Crystal record: YHfSb (P4/nmm)

This crystal was modelled from YScSb (P4/nmm) by replacing Sc by Hf.

How was it computed?
We optimised the atoms and lattice with plane-wave r2SCAN in VASP, keeping the symmetry. We then ran the hybrid HSE06 (VASP) and PBEsol+SOC (GPAW) on the result. For comparison we relaxed it with PBEsol (VASP).

Computing times, on virtual CPUs of a shared Intel Xeon server
Method | k-points | One run
r2SCAN (VASP) | 8×8×4 | not given
r2SCAN (GPAW) | 8×8×4 | 2.3 min on 8 CPUs
PBEsol (VASP) | 8×8×4 | not given
PBEsol+SOC (GPAW) | 8×8×4 | 4 min on 2 CPUs
v2-sregTM (VASP) | 8×8×4 | not given
r2SCAN+rVV10 (VASP) | 8×8×4 | not given
HSE06 (VASP) | 8×8×4 | not given
One run is the wall time to compute the 6-atom cell from scratch, at fixed geometry with those k-points, plus any analysis of its bands, orbitals and charges, which differs between methods. HSE06 (VASP) takes its exact exchange from every second k-point along each axis.

HSE06 tends to make a metal's bands too wide and its moments too large, so a GGA is often nearer to measurement. The density of states is a broadened average over interpolated bands, and can be 20% or more from the value at the Fermi level itself.

Where are the atoms?
The crystal is tetragonal (P4/nmm). Its primitive cell in extended XYZ format, in Å:
6
Lattice="4.288 0 0 0 4.288 0 0 0 8.162" pbc="T T T"
Hf 0 0 0
Hf 2.144 2.144 0
Y 2.144 0 2.855
Y 0 2.144 5.307
Sb 2.144 0 6.023
Sb 0 2.144 2.139

What does the calculation predict?
Property | Method and value
Formation energy (eV/atom) | r2SCAN gives −0.855, PBEsol gives −0.797
Volume per atom (Å³) | r2SCAN gives 25.01, PBEsol gives 24.22
Bulk modulus (GPa) | r2SCAN gives 92, PBEsol gives 94
Density of states at E_F (states/eV per atom) | r2SCAN gives 0.74, HSE06 gives 0.58, PBEsol gives 0.83, PBEsol+SOC gives 0.84
Shear modulus (GPa) | r2SCAN gives 47, PBEsol gives 44
Debye temperature from elasticity (K) | r2SCAN gives 264, PBEsol gives 255
Highest phonon at Γ (cm⁻¹) | PBEsol gives 183

It has no band gap in r2SCAN, and the states at the Fermi level are mainly Hf d and Y d. It has none in HSE06 either.

What is known of its stability?
At 0 K, PBEsol finds no imaginary vibration at the zone centre.